Relaxed structures: BaGe7P12

Biaxial strain was applied to BaGe7P12 in the (0001) plane. Positive strain is tensile. The atoms and the rest of the lattice relaxed, so that the only stress is the imposed one.

BaGe7P12 (R-3), relaxed in r2SCAN (VASP):
{"group": "R-3", "cell": {"a": 12.719, "c": 9.338}, "sites": [["Ba", "3a", 0, 0, 0], ["Ge", "3b", 0, 0, 0.5], ["Ge", "18f", 0.0297, 0.6014, 0.0461], ["P", "18f", 0.0045, 0.4345, 0.7063], ["P", "18f", 0.0673, 0.1727, 0.6814]]}

BaGe7P12 (R-3), relaxed in PBEsol (GPAW):
{"group": "R-3", "cell": {"a": 12.599, "c": 9.248}, "sites": [["Ba", "3a", 0, 0, 0], ["Ge", "3b", 0, 0, 0.5], ["Ge", "18f", 0.0312, 0.6021, 0.0477], ["P", "18f", 0.0089, 0.4376, 0.7028], ["P", "18f", 0.0689, 0.1708, 0.6852]]}

BaGe7P12 (R-3), -2% biaxial strain in the (0001) plane, relaxed in r2SCAN (VASP):
{"group": "R-3", "cell": {"a": 12.464, "c": 9.427}, "sites": [["Ba", "3a", 0, 0, 0], ["Ge", "3b", 0, 0, 0.5], ["Ge", "18f", 0.03, 0.602, 0.0468], ["P", "18f", 0.0093, 0.4366, 0.7089], ["P", "18f", 0.0697, 0.1729, 0.6804]]}

BaGe7P12 (R-3), -2% biaxial strain in the (0001) plane, relaxed in PBEsol (GPAW):
{"group": "R-3", "cell": {"a": 12.347, "c": 9.328}, "sites": [["Ba", "3a", 0, 0, 0], ["Ge", "3b", 0, 0, 0.5], ["Ge", "18f", 0.0316, 0.6028, 0.0487], ["P", "18f", 0.014, 0.4398, 0.7051], ["P", "18f", 0.0716, 0.171, 0.6848]]}

BaGe7P12 (R-3), -1% biaxial strain in the (0001) plane, relaxed in r2SCAN (VASP):
{"group": "R-3", "cell": {"a": 12.591, "c": 9.383}, "sites": [["Ba", "3a", 0, 0, 0], ["Ge", "3b", 0, 0, 0.5], ["Ge", "18f", 0.0299, 0.6017, 0.0464], ["P", "18f", 0.0069, 0.4356, 0.7076], ["P", "18f", 0.0685, 0.1728, 0.6809]]}

BaGe7P12 (R-3), -1% biaxial strain in the (0001) plane, relaxed in PBEsol (GPAW):
{"group": "R-3", "cell": {"a": 12.473, "c": 9.289}, "sites": [["Ba", "3a", 0, 0, 0], ["Ge", "3b", 0, 0, 0.5], ["Ge", "18f", 0.0314, 0.6025, 0.0482], ["P", "18f", 0.0115, 0.4387, 0.704], ["P", "18f", 0.0702, 0.1709, 0.685]]}

BaGe7P12 (R-3), +1% biaxial strain in the (0001) plane, relaxed in r2SCAN (VASP):
{"group": "R-3", "cell": {"a": 12.845, "c": 9.294}, "sites": [["Ba", "3a", 0, 0, 0], ["Ge", "3b", 0, 0, 0.5], ["Ge", "18f", 0.0296, 0.601, 0.0458], ["P", "18f", 0.0021, 0.4335, 0.705], ["P", "18f", 0.0662, 0.1726, 0.6819]]}

BaGe7P12 (R-3), +1% biaxial strain in the (0001) plane, relaxed in PBEsol (GPAW):
{"group": "R-3", "cell": {"a": 12.725, "c": 9.207}, "sites": [["Ba", "3a", 0, 0, 0], ["Ge", "3b", 0, 0, 0.5], ["Ge", "18f", 0.0309, 0.6018, 0.0473], ["P", "18f", 0.0063, 0.4365, 0.7016], ["P", "18f", 0.0676, 0.1707, 0.6855]]}

BaGe7P12 (R-3), +2% biaxial strain in the (0001) plane, relaxed in r2SCAN (VASP):
{"group": "R-3", "cell": {"a": 12.973, "c": 9.248}, "sites": [["Ba", "3a", 0, 0, 0], ["Ge", "3b", 0, 0, 0.5], ["Ge", "18f", 0.0294, 0.6006, 0.0456], ["P", "18f", 0.0003, 0.5675, 0.2964], ["P", "18f", 0.0651, 0.1724, 0.6824]]}

BaGe7P12 (R-3), +2% biaxial strain in the (0001) plane, relaxed in PBEsol (GPAW):
{"group": "R-3", "cell": {"a": 12.851, "c": 9.164}, "sites": [["Ba", "3a", 0, 0, 0], ["Ge", "3b", 0, 0, 0.5], ["Ge", "18f", 0.0307, 0.6013, 0.047], ["P", "18f", 0.0037, 0.4354, 0.7002], ["P", "18f", 0.0662, 0.1705, 0.6858]]}

BaGe7P12 (R-3), +2% biaxial strain in the (0001) plane, other dimensions held, relaxed in r2SCAN (VASP):
{"group": "R-3", "cell": {"a": 12.973, "c": 9.338}, "sites": [["Ba", "3a", 0, 0, 0], ["Ge", "3b", 0, 0, 0.5], ["Ge", "18f", 0.0294, 0.6008, 0.0452], ["P", "18f", 0.0001, 0.5678, 0.2945], ["P", "18f", 0.0656, 0.1726, 0.681]]}

BaGe7P12 (R-3), +2% biaxial strain in the (0001) plane, other dimensions held, relaxed in PBEsol (GPAW):
{"group": "R-3", "cell": {"a": 12.851, "c": 9.249}, "sites": [["Ba", "3a", 0, 0, 0], ["Ge", "3b", 0, 0, 0.5], ["Ge", "18f", 0.0307, 0.6015, 0.0467], ["P", "18f", 0.0037, 0.435, 0.7022], ["P", "18f", 0.0667, 0.1706, 0.6844]]}
